Computed properties of NbTa2CN2 (P-6m2)

This crystal was modelled from NbW2CN2 (P-6m2; itself made from WN by substitution) by replacing W by Ta.

Structure relaxed by PBEsol in the program VASP. Relaxed separately: the machine-learned potential PET-OMAD-S.

Computing times, on virtual CPUs of a shared server
Method | k-points | One run
PBEsol (VASP) | 16×16×5 | 65 s on 1 CPU
r2SCAN (VASP) | 16×16×5 | 2.6 min on 1 CPU
PET-OMAD-S | n/a | under 1 s on 1 CPU
One run is the wall time to compute the 6-atom cell from scratch, at fixed geometry with those k-points, plus any analysis of its bands, orbitals and charges, which differs between methods.

The formation energy's elemental references include diamond-cubic C. The plasma energy is the unscreened one, from the bands' slopes on the Fermi surface, which was sampled on a fine grid of its own, and not on the k-mesh. It is not the plasmon's energy, which is shifted by transitions between bands. Among metals that have been measured, Drude fits to optical data mostly come within 10% of such values for simple and noble metals. They are up to about 40% lower for transition metals and their compounds, and lower still for strongly correlated ones. The mean over directions is a root mean square, and can be far from the value in any one direction: here the values in the basal plane and along c differ by a factor of up to 2.1. Spin-orbit coupling can matter with Ta: in tests on metals with 5d elements, it lowered the plasma energy by 5% typically and 17% at most. The product ρλ of resistivity and mean free path follows from the Fermi surface alone, which was sampled on a fine grid of its own, and not on the k-mesh. It assumes one mean free path λ for all electrons, and gives neither ρ nor λ by itself. The smaller it is, the less resistivity a thin film's or wire's surfaces add. As a guide to real films it is rough: among metals that have been measured, fits to resistivity against thickness match it for some, and are larger for most, at times tenfold. The mean over directions is a harmonic one, and can be far from the value in any one direction: here the values in the basal plane and along c differ by a factor of up to 3.4. Spin-orbit coupling can matter with Ta: in tests on W and Pt, it raised ρλ by 10 to 25%.

Hexagonal, P-6m2 (No. 187), with a = 2.962 Å, c = 8.564 Å
C 1e (2/3, 1/3, 0)
N 2i (2/3, 1/3, 0.336)
Nb 1b (0, 0, 1/2)
Ta 2g (0, 0, 0.165)

At 0 K, PET-OMAD-S finds no imaginary vibration in a supercell of 24 atoms.

Method | Formation energy (eV/atom) | Volume per atom (Å³) | Drude plasma energy (mean over directions), in eV | Resistivity times mean free path, ρλ (mean over directions), in 10⁻¹⁶ Ω m²
PBEsol | −1.028 | 10.85 | 3.97 | 13.7
PET-OMAD-S | −1.022 | 10.86 | n/a | n/a

It has no band gap in PBEsol, and the states at the Fermi level are mainly Ta d and Nb d.